Relaxed structures: CrIr7

In CrIr7, one Ir atom in 28 (next to 12 Ir) was replaced by Pd, Pt or Au. All runs used one cell of 32 atoms, in which the atoms and the lattice relaxed.

Pd substituting for Ir (next to 12 Ir) in CrIr7 (Fm-3m), 1 in 28, spin-polarized, relaxed in PBEsol:
{"group": "Pm-3m", "cell": {"a": 7.614}, "sites": [["Cr", "1a", 0, 0, 0], ["Cr", "3c", 0, 0.5, 0.5], ["Ir", "3d", 0, 0, 0.5], ["Ir", "12i", 0, 0.2502, 0.2502], ["Ir", "12j", 0.2481, 0.2481, 0.5], ["Pd", "1b", 0.5, 0.5, 0.5]]}

Pd substituting for Ir (next to 12 Ir) in CrIr7 (Fm-3m), 1 in 28, spin-polarized, relaxed in HSE06 (doubtful):
{"group": "Pm-3m", "cell": {"a": 7.635}, "sites": [["Cr", "1a", 0, 0, 0], ["Cr", "3c", 0, 0.5, 0.5], ["Ir", "3d", 0, 0, 0.5], ["Ir", "12i", 0, 0.2503, 0.2503], ["Ir", "12j", 0.2478, 0.2478, 0.5], ["Pd", "1b", 0.5, 0.5, 0.5]]}

Pt substituting for Ir (next to 12 Ir) in CrIr7 (Fm-3m), 1 in 28, spin-polarized, relaxed in PBEsol:
{"group": "Pm-3m", "cell": {"a": 7.619}, "sites": [["Cr", "1a", 0, 0, 0], ["Cr", "3c", 0, 0.5, 0.5], ["Ir", "3d", 0, 0, 0.5], ["Ir", "12i", 0, 0.2502, 0.2502], ["Ir", "12j", 0.2482, 0.2482, 0.5], ["Pt", "1b", 0.5, 0.5, 0.5]]}

Pt substituting for Ir (next to 12 Ir) in CrIr7 (Fm-3m), 1 in 28, spin-polarized, relaxed in HSE06 (doubtful):
{"group": "Pm-3m", "cell": {"a": 7.639}, "sites": [["Cr", "1a", 0, 0, 0], ["Cr", "3c", 0, 0.5, 0.5], ["Ir", "3d", 0, 0, 0.5], ["Ir", "12i", 0, 0.2501, 0.2501], ["Ir", "12j", 0.2481, 0.2481, 0.5], ["Pt", "1b", 0.5, 0.5, 0.5]]}

Au substituting for Ir (next to 12 Ir) in CrIr7 (Fm-3m), 1 in 28, spin-polarized, relaxed in PBEsol:
{"group": "Pm-3m", "cell": {"a": 7.629}, "sites": [["Au", "1b", 0.5, 0.5, 0.5], ["Cr", "1a", 0, 0, 0], ["Cr", "3c", 0, 0.5, 0.5], ["Ir", "3d", 0, 0, 0.5], ["Ir", "12i", 0, 0.25, 0.25], ["Ir", "12j", 0.2461, 0.2461, 0.5]]}

Au substituting for Ir (next to 12 Ir) in CrIr7 (Fm-3m), 1 in 28, spin-polarized, relaxed in HSE06 (doubtful):
{"group": "Pm-3m", "cell": {"a": 7.65}, "sites": [["Au", "1b", 0.5, 0.5, 0.5], ["Cr", "1a", 0, 0, 0], ["Cr", "3c", 0, 0.5, 0.5], ["Ir", "3d", 0, 0, 0.5], ["Ir", "12i", 0, 0.2501, 0.2501], ["Ir", "12j", 0.2457, 0.2457, 0.5]]}
